Relaxed structures: W4GaS8

Biaxial strain was applied to W4GaS8 in the (001) plane. Positive strain is tensile. Indices refer to the conventional cell of the ordered crystal (F-43m). The atoms and the rest of the lattice relaxed, so that the only stress is the imposed one.

W4GaS8 (F-43m), -0.75% biaxial strain in the (001) plane, relaxed in PBE (GPAW):
{"group": "I-4m2", "cell": {"a": 6.885, "c": 9.876}, "sites": [["Ga", "2a", 0, 0, 0], ["S", "8i", 0, 0.2715, 0.3672], ["S", "8i", 0, 0.2726, 0.8617], ["W", "8i", 0, 0.2054, 0.6023]]}

W4GaS8 (F-43m), +0.75% biaxial strain in the (001) plane, relaxed in PBE (GPAW):
{"group": "I-4m2", "cell": {"a": 6.989, "c": 9.741}, "sites": [["Ga", "2a", 0, 0, 0], ["S", "8i", 0, 0.2658, 0.3637], ["S", "8i", 0, 0.2754, 0.8644], ["W", "8i", 0, 0.2046, 0.6024]]}

W4GaS8 (F-43m), +1.5% biaxial strain in the (001) plane, relaxed in PBE (GPAW):
{"group": "I-4m2", "cell": {"a": 7.041, "c": 9.667}, "sites": [["Ga", "2a", 0, 0, 0], ["S", "8i", 0, 0.2625, 0.3613], ["S", "8i", 0, 0.2768, 0.8658], ["W", "8i", 0, 0.2045, 0.602]]}

W4GaS8 (F-43m), +1.5% biaxial strain in the (001) plane, other dimensions held, relaxed in PBE (GPAW):
{"group": "I-4m2", "cell": {"a": 7.041, "c": 9.81}, "sites": [["Ga", "2a", 0, 0, 0], ["S", "8i", 0, 0.2637, 0.3646], ["S", "8i", 0, 0.2755, 0.8642], ["W", "8i", 0, 0.2039, 0.602]]}
